Crystal record: Ca3MnNb2O9 (P-3m1)

The starting structure is that of Ba3CdTa2O9 (P-3m1), with Cd replaced by Mn, Ta replaced by Nb, and Ba replaced by Ca.

Method
VASP relaxed the atoms and the lattice in PBE+U, with PBE PAW potentials (O, Ca_pv, Mn_pv, Nb_pv), a 520 eV cutoff, Gaussian smearing of 0.05 eV, U = 3.9 eV on Mn d and 5×5×3 k-points along the computed cell's own vectors. r2SCAN was run once at that geometry, with no U, from the same starting spins. The spins are collinear and spin–orbit coupling is left out, so no moment has an orbital part. An atom's moment is the part within a sphere round it, so the atoms' moments needn't add up to the cell's. In a test, such moments on V to Ni lay typically 0.2 to 0.4 μB from measured ordered moments.

Computing times, on virtual CPUs of a shared Intel Xeon server
Method | k-points | Work | Runs | Total CPU time
PBE+U (VASP) | 5×5×3 | 1 cell of 15 atoms, relaxed | 3 | 16 min
r2SCAN (VASP) | 5×5×3 | 1 cell of 15 atoms, fixed geometry | 1 | 14 min
A total includes any relaxation, mostly from another method's geometry, and further runs for band edges, spin states, other properties or references, whose cells and meshes can differ.

A machine-learned potential finds that the relaxed structure, once disturbed, distorts and gains about 90 meV per atom or more. The PBE+U formation energy is against the pure elements, each relaxed by the same method but with no U on Mn. It includes the fitted corrections of Wang et al. (2021) that the Materials Project uses: −0.687 eV for each O and −1.668 eV for each Mn. In a test on known compounds, such values lay typically 0.05 eV per atom from measured enthalpies, and over 0.18 in one case of ten. It doesn't show whether the crystal is stable against other compounds.

Structure
The crystal is trigonal (P-3m1). Its 15-atom cell in JSON:
{"lattice_angstrom": [[5.6897, 0.0, 0.0], [-2.8449, 4.9274, 0.0], [0.0, 0.0, 7.2913]], "species": ["O", "O", "O", "O", "O", "O", "O", "O", "O", "Ca", "Ca", "Ca", "Mn", "Nb", "Nb"], "fractional": [[0.3264, 0.1632, 0.6892], [0.8368, 0.6736, 0.6892], [0.1632, 0.3264, 0.3108], [0.0, 0.5, 0.0], [0.1632, 0.8368, 0.3108], [0.6736, 0.8368, 0.3108], [0.8368, 0.1632, 0.6892], [0.5, 0.0, 0.0], [0.5, 0.5, 0.0], [0.6667, 0.3333, 0.2542], [0.0, 0.0, 0.0], [0.3333, 0.6667, 0.7458], [0.0, 0.0, 0.5], [0.3333, 0.6667, 0.1898], [0.6667, 0.3333, 0.8102]]}

Spin moments in μB, in the same order of atoms:
PBE+U: 0.01 0.01 0.01 0.00 0.01 0.01 0.01 0.00 0.00 0.00 0.00 0.00 4.56 0.08 0.08
r2SCAN: 0.02 0.02 0.02 0.01 0.02 0.02 0.02 0.01 0.01 0.00 0.00 0.00 4.44 0.11 0.11

Results
Net spin moment of the 15-atom cell: PBE+U gives 5.00 μB, r2SCAN gives 5.00 μB
Formation energy: PBE+U gives −3.020 eV/atom
Volume: PBE+U gives 13.63 Å³ per atom

In PBE+U the state given has parallel spins, and a gap at the computed k-points. Its spins started with sizes of 5 μB on Mn and 0.6 μB on Nb. The crystal was relaxed from a start with parallel spins. No other order was tried, so the true one is left open. The relaxation kept the symmetry of the atoms and their starting spins. Any distortions of under 0.02 Å were then averaged out.